Crystal record: HMnO2 (Cmcm)

HMnO2 was built from HFeO2 (Cmcm) by replacing Fe by Co, then replacing Co by Mn.

r2SCAN: meta-GGA DFT (VASP), gave the structure
PBEsol: plane-wave DFT (VASP), relaxed for itself
PET-OMat-S: machine-learned potential, relaxed for itself

Computing times, on virtual CPUs of a shared Intel Xeon server
Method | k-points | One run
r2SCAN (VASP) | 12×9×12 | not given
r2SCAN (GPAW) | 12×9×12 | 11 min on 8 CPUs
PBEsol (VASP) | 12×9×12 | not given
revTPSS (VASP) | 12×9×12 | not given
PET-OMat-S | n/a | under 1 s on 1 CPU
One run is the wall time to compute the 8-atom cell from scratch, at fixed geometry with those k-points, plus any analysis of its bands, orbitals and charges, which differs between methods.

A machine-learned potential finds that this structure, once disturbed, distorts and gains at least 57 meV per atom. r2SCAN often misses the gap of magnetic compounds like this one. The formation energy's elemental references include antiferromagnetic fcc Mn. The density of states is a broadened average over interpolated bands, and can be 20% or more from the value at the Fermi level itself. Bulk HMnO2 was computed with parallel spins. At its relaxed geometry under PBEsol, the lower of two antiparallel starts ends within 15 meV per magnetic atom, so the true order is left open.

Method | Formation energy (eV/atom) | Spin moment per atom (μB) | Volume per atom (Å³) | Density of states at E_F (states/eV per atom)
r2SCAN | −1.660 | 1.00 | 8.72 | 0.31
PBEsol | −1.439 | 1.00 | 8.64 | 0.37
PET-OMat-S | n/a | n/a | 9.25 | n/a

It has no band gap in r2SCAN, and the states at the Fermi level are mainly Mn d and O p.

A sample of this composition has been made, with a cell that fits C2/m (Post et al., 2022).

At 0 K, PET-OMat-S finds it unstable, with imaginary vibration at the zone centre (down to 1292i cm⁻¹).

The crystal is orthorhombic, Cmcm (No. 63), with a = 3.103 Å, b = 11.733 Å, c = 3.832 Å. Its sites are H 4a (0, 0, 0); O 4c (0, 0.2945, 1/4), 4c (0, 0.0630, 1/4); Mn 4c (0, 0.6729, 1/4).